Relaxed structures: Sr2HfRuO6

In Sr2HfRuO6, every Hf atom was replaced by Ti or Zr. Each began in the structure of Sr2HfRuO6, and the atoms and the lattice relaxed within its symmetry.

Sr2ZrRuO6 (P4/mmm), spin-polarized, unstable to distortion according to a learned potential, relaxed in PBE (VASP):
{"group": "P4/mmm", "cell": {"a": 5.744, "c": 4.077}, "sites": [["O", "1b", 0, 0, 0.5], ["O", "1d", 0.5, 0.5, 0.5], ["O", "4j", 0.2447, 0.2447, 0], ["Ru", "1a", 0, 0, 0], ["Sr", "2e", 0, 0.5, 0.5], ["Zr", "1c", 0.5, 0.5, 0]]}

Sr2TiRuO6 (P4/mmm), held on the lattice of Sr2HfRuO6, spin-polarized, relaxed in PBE (VASP):
{"group": "P4/mmm", "cell": {"a": 5.722, "c": 4.057}, "sites": [["O", "1b", 0, 0, 0.5], ["O", "1d", 0.5, 0.5, 0.5], ["O", "4j", 0.2517, 0.2517, 0], ["Ru", "1a", 0, 0, 0], ["Sr", "2e", 0, 0.5, 0.5], ["Ti", "1c", 0.5, 0.5, 0]]}
